Relaxed structures: W2RuNi

In W2RuNi, one Ni atom in 8 was replaced by Cu or Pd. All runs used one cell of 32 atoms, in which the atoms and the lattice relaxed.

W2RuNi (P4/mmm), relaxed in SOGGA (VASP):
{"group": "P4/mmm", "cell": {"a": 3.794, "c": 3.795}, "sites": [["Ni", "1a", 0, 0, 0], ["Ru", "1c", 0.5, 0.5, 0], ["W", "2e", 0, 0.5, 0.5]]}

Cu substituting for Ni in W2RuNi (P4/mmm), 1 in 8, relaxed in r2SCAN (our DFT code):
{"group": "I4/mmm", "cell": {"a": 10.782, "c": 7.666}, "sites": [["Cu", "2a", 0, 0, 0], ["Ni", "2b", 0, 0, 0.5], ["Ni", "4c", 0, 0.5, 0], ["Ni", "8h", 0.2497, 0.2497, 0], ["Ru", "8i", 0, 0.2503, 0], ["Ru", "8j", 0, 0.2502, 0.5], ["W", "16k", 0.1249, 0.3751, 0.25], ["W", "16m", 0.1256, 0.1256, 0.252]]}

Cu substituting for Ni in W2RuNi (P4/mmm), 1 in 8, relaxed in PBEsol (our DFT code):
{"group": "I4/mmm", "cell": {"a": 10.74, "c": 7.635}, "sites": [["Cu", "2a", 0, 0, 0], ["Ni", "2b", 0, 0, 0.5], ["Ni", "4c", 0, 0.5, 0], ["Ni", "8h", 0.2497, 0.2497, 0], ["Ru", "8i", 0, 0.2504, 0], ["Ru", "8j", 0, 0.2503, 0.5], ["W", "16k", 0.1249, 0.3751, 0.25], ["W", "16m", 0.1256, 0.1256, 0.2519]]}

Cu substituting for Ni in W2RuNi (P4/mmm), 1 in 8, relaxed in SOGGA (VASP):
{"group": "I4/mmm", "cell": {"a": 10.726, "c": 7.615}, "sites": [["Cu", "2a", 0, 0, 0], ["Ni", "2b", 0, 0, 0.5], ["Ni", "4c", 0, 0.5, 0], ["Ni", "8h", 0.2497, 0.2497, 0], ["Ru", "8i", 0, 0.2504, 0], ["Ru", "8j", 0, 0.2503, 0.5], ["W", "16k", 0.1249, 0.3751, 0.25], ["W", "16m", 0.1256, 0.1256, 0.2519]]}

Cu substituting for Ni in W2RuNi (P4/mmm), 1 in 8, relaxed in HSE06 (our DFT code):
{"group": "I4/mmm", "cell": {"a": 10.746, "c": 7.646}, "sites": [["Cu", "2a", 0, 0, 0], ["Ni", "2b", 0, 0, 0.5], ["Ni", "4c", 0, 0.5, 0], ["Ni", "8h", 0.2497, 0.2497, 0], ["Ru", "8i", 0, 0.2504, 0], ["Ru", "8j", 0, 0.2502, 0.5], ["W", "16k", 0.1248, 0.3752, 0.25], ["W", "16m", 0.1257, 0.1257, 0.2522]]}

Pd substituting for Ni in W2RuNi (P4/mmm), 1 in 8, relaxed in r2SCAN (our DFT code):
{"group": "I4/mmm", "cell": {"a": 10.813, "c": 7.669}, "sites": [["Ni", "2b", 0, 0, 0.5], ["Ni", "4c", 0, 0.5, 0], ["Ni", "8h", 0.2492, 0.2492, 0], ["Pd", "2a", 0, 0, 0], ["Ru", "8i", 0, 0.2521, 0], ["Ru", "8j", 0, 0.251, 0.5], ["W", "16k", 0.1246, 0.3754, 0.25], ["W", "16m", 0.1265, 0.1265, 0.2541]]}

Pd substituting for Ni in W2RuNi (P4/mmm), 1 in 8, relaxed in PBEsol (our DFT code):
{"group": "I4/mmm", "cell": {"a": 10.769, "c": 7.641}, "sites": [["Ni", "2b", 0, 0, 0.5], ["Ni", "4c", 0, 0.5, 0], ["Ni", "8h", 0.2492, 0.2492, 0], ["Pd", "2a", 0, 0, 0], ["Ru", "8i", 0, 0.252, 0], ["Ru", "8j", 0, 0.251, 0.5], ["W", "16k", 0.1246, 0.3754, 0.25], ["W", "16m", 0.1264, 0.1264, 0.2541]]}

Pd substituting for Ni in W2RuNi (P4/mmm), 1 in 8, relaxed in SOGGA (VASP):
{"group": "I4/mmm", "cell": {"a": 10.754, "c": 7.62}, "sites": [["Ni", "2b", 0, 0, 0.5], ["Ni", "4c", 0, 0.5, 0], ["Ni", "8h", 0.2492, 0.2492, 0], ["Pd", "2a", 0, 0, 0], ["Ru", "8i", 0, 0.2519, 0], ["Ru", "8j", 0, 0.2511, 0.5], ["W", "16k", 0.1246, 0.3754, 0.25], ["W", "16m", 0.1264, 0.1264, 0.254]]}

Pd substituting for Ni in W2RuNi (P4/mmm), 1 in 8, relaxed in HSE06 (our DFT code):
{"group": "I4/mmm", "cell": {"a": 10.775, "c": 7.648}, "sites": [["Ni", "2b", 0, 0, 0.5], ["Ni", "4c", 0, 0.5, 0], ["Ni", "8h", 0.2493, 0.2493, 0], ["Pd", "2a", 0, 0, 0], ["Ru", "8i", 0, 0.2522, 0], ["Ru", "8j", 0, 0.2509, 0.5], ["W", "16k", 0.1246, 0.3754, 0.25], ["W", "16m", 0.1264, 0.1264, 0.2539]]}
